Relaxed structures: Sc4YN5

Films of Sc4YN5 with (100) faces were cut to different thicknesses. Each has the bulk's composition, and bare surfaces. Indices refer to the conventional cell of the ordered crystal (C2/m). On the cubic axes of the simpler crystal in which Sc and Y aren't told apart, (100) is of the type {211}. The in-plane lattice was held at the bulk's, and all atoms relaxed.

Sc4YN5 (C2/m), relaxed in r2SCAN:
{"group": "C2/m", "cell": {"a": 10.751, "b": 3.24, "c": 7.952, "beta": 119.48}, "sites": [["N", "2c", 0, 0, 0.5], ["N", "4i", 0.1044, 0.5, 0.8925], ["N", "4i", 0.2048, 0, 0.3091], ["Sc", "4i", 0.1021, 0.5, 0.4058], ["Sc", "4i", 0.1962, 0, 0.7948], ["Y", "2a", 0, 0, 0]]}

The (100) surface of Sc4YN5 (C2/m), 4.7 Å film, relaxed in r2SCAN:
10
Lattice="7.9524 0 0 0 3.2397 0 0 0 16.8459" pbc="T T F"
N 4.172 1.62 6.808
Sc 0.015 1.62 6.894
Sc 5.174 0 7.363
N 1.061 0 7.459
Y 2.645 1.62 8.423
N 6.621 1.62 8.423
N 4.229 0 9.387
Sc 0.116 0 9.483
N 1.118 1.62 10.038
Sc 5.275 1.62 9.952

The (100) surface of Sc4YN5 (C2/m), 9.4 Å film, relaxed in r2SCAN:
20
Lattice="7.9524 0 0 0 3.2397 0 0 0 21.5383" pbc="T T F"
N 4.411 1.62 6.833
Sc 7.826 1.62 6.842
N 0.973 0 7.362
Sc 5.26 0 7.669
Y 2.706 1.62 8.157
N 6.744 1.62 8.538
N 3.974 0 9.397
Sc 7.919 0 9.448
N 1.327 1.62 10.322
Sc 5.289 1.62 10.407
Sc 2.646 0 11.131
N 6.608 0 11.216
Sc 0.016 1.62 12.09
N 3.961 1.62 12.141
N 1.191 0 13
Y 5.229 0 13.382
Sc 2.675 1.62 13.869
N 6.962 1.62 14.176
Sc 0.109 0 14.697
N 3.524 0 14.705

The (100) surface of Sc4YN5 (C2/m), 14.1 Å film, relaxed in r2SCAN:
30
Lattice="7.9524 0 0 0 3.2397 0 0 0 26.2307" pbc="T T F"
N 4.378 1.62 6.826
Sc 7.838 1.62 6.861
N 0.98 0 7.383
Sc 5.249 0 7.633
Y 2.697 1.62 8.178
N 6.725 1.62 8.536
N 3.989 0 9.393
Sc 7.93 0 9.487
Sc 5.277 1.62 10.32
N 1.296 1.62 10.353
Sc 2.619 0 11.189
N 6.64 0 11.213
N 3.899 1.62 12.117
Sc 0.04 1.62 12.207
N 1.314 0 13.115
Y 5.29 0 13.115
Sc 2.587 1.62 14.024
N 6.681 1.62 14.114
Sc 0.008 0 15.042
N 3.94 0 15.018
N 1.331 1.62 15.878
Sc 5.302 1.62 15.911
Sc 2.65 0 16.743
N 6.591 0 16.837
N 3.855 1.62 17.695
Y 7.883 1.62 18.053
Sc 5.331 0 18.598
N 1.647 0 18.848
Sc 2.742 1.62 19.369
N 6.202 1.62 19.404

The (100) surface of Sc4YN5 (C2/m), 18.8 Å film, relaxed in r2SCAN:
40
Lattice="7.9524 0 0 0 3.2397 0 0 0 30.923" pbc="T T F"
N 4.381 1.62 6.835
Sc 7.84 1.62 6.866
N 0.981 0 7.39
Sc 5.25 0 7.642
Y 2.699 1.62 8.187
N 6.729 1.62 8.542
N 3.987 0 9.401
Sc 7.929 0 9.489
Sc 5.279 1.62 10.331
N 1.301 1.62 10.36
Sc 2.622 0 11.201
N 6.634 0 11.215
N 3.908 1.62 12.128
Sc 0.044 1.62 12.197
N 1.303 0 13.122
Y 5.281 0 13.131
Sc 2.606 1.62 14.069
N 6.707 1.62 14.104
Sc 0.008 0 14.958
N 3.905 0 15.033
N 1.368 1.62 15.89
Sc 5.264 1.62 15.965
N 6.518 0 16.819
Sc 2.666 0 16.854
N 3.969 1.62 17.802
Y 7.944 1.62 17.792
Sc 5.228 0 18.726
N 1.364 0 18.795
Sc 2.651 1.62 19.722
N 6.591 1.62 19.708
N 3.971 0 20.563
Sc 7.946 0 20.592
Sc 5.295 1.62 21.434
N 1.285 1.62 21.523
N 6.496 0 22.381
Y 2.573 0 22.736
Sc 0.022 1.62 23.281
N 4.292 1.62 23.533
N 0.892 0 24.088
Sc 5.385 0 24.057
